Relaxed structures: HgO

In HgO, one O atom in 16 was replaced by N or Cl. All runs used one cell of 32 atoms, in which the atoms and the lattice relaxed.

HgO (Pnma), relaxed in PBE+D3(BJ) (Quantum ESPRESSO):
{"group": "Pnma", "cell": {"a": 6.673, "b": 5.657, "c": 3.644}, "sites": [["Hg", "4c", 0.1138, 0.75, 0.7522], ["O", "4c", 0.1375, 0.25, 0.9264]]}

N substituting for O in HgO (Pnma), 1 in 16, spin-polarized, relaxed in PBE+D3(BJ) (Quantum ESPRESSO):
32
Lattice="-6.6791 5.6328 0.0152 6.6791 5.6328 -0.0152 0.0162 -5.6328 -7.3251" pbc="T T T"
O -0.889 -1.408 -7.051
N -0.881 4.225 -7.03
Hg -0.748 -4.225 -6.431
Hg -4.089 1.421 -6.399
Hg -0.748 1.409 -6.431
Hg 2.59 1.396 -6.414
O 2.419 4.225 -5.755
O 2.429 -1.408 -5.744
O 4.278 1.398 -5.259
O -2.401 1.419 -5.243
Hg 0.761 -1.408 -4.573
Hg -2.574 4.225 -4.552
Hg 0.763 4.225 -4.554
Hg 4.098 4.225 -4.598
O 0.921 1.409 -3.938
O 0.921 7.041 -3.938
O -0.917 -1.408 -3.41
O -0.91 4.225 -3.364
Hg -0.756 1.41 -2.763
Hg 2.584 1.404 -2.754
Hg -0.756 7.039 -2.763
Hg -4.095 1.412 -2.738
O -4.248 4.225 -2.078
O 2.434 4.225 -2.088
O -2.415 1.415 -1.572
O -2.415 7.034 -1.572
Hg -2.569 4.225 -0.913
Hg 0.77 4.225 -0.91
Hg 4.123 4.225 -0.916
Hg 0.759 9.857 -0.909
O 0.91 1.437 -0.27
O 0.91 7.012 -0.27

Cl substituting for O in HgO (Pnma), 1 in 16, relaxed in PBE+D3(BJ) (Quantum ESPRESSO):
32
Lattice="-6.83 5.6135 -0.0288 6.83 5.6135 0.0288 -0.0312 -5.6135 -7.4076" pbc="T T T"
O -0.841 -1.403 -7.079
Cl -1.022 4.21 -7.088
Hg -4.118 1.448 -6.47
Hg -0.69 -4.063 -6.424
Hg -0.69 1.257 -6.424
Hg 2.712 1.358 -6.441
O 2.266 4.21 -5.831
O 2.4 -1.403 -5.699
O -2.42 1.326 -5.31
O 4.41 1.48 -5.281
Hg 4.059 4.21 -4.773
Hg 0.673 -1.403 -4.571
Hg -2.768 4.21 -4.512
Hg 0.683 4.21 -4.479
O 0.839 1.344 -3.92
O 0.839 7.076 -3.92
O -1.126 -1.403 -3.527
O -1.06 4.21 -3.349
Hg -0.876 1.334 -2.787
Hg 2.536 1.408 -2.763
Hg 2.536 7.013 -2.763
Hg -0.876 7.086 -2.787
O 2.244 4.21 -2.4
O -4.061 4.21 -2.172
O -2.584 1.206 -1.639
O -2.584 7.214 -1.639
Hg 4.129 4.21 -1.424
Hg -2.4 4.21 -0.972
Hg 0.811 4.21 -0.947
Hg -5.595 4.21 -0.755
O 1.038 1.397 -0.187
O 1.038 7.024 -0.187
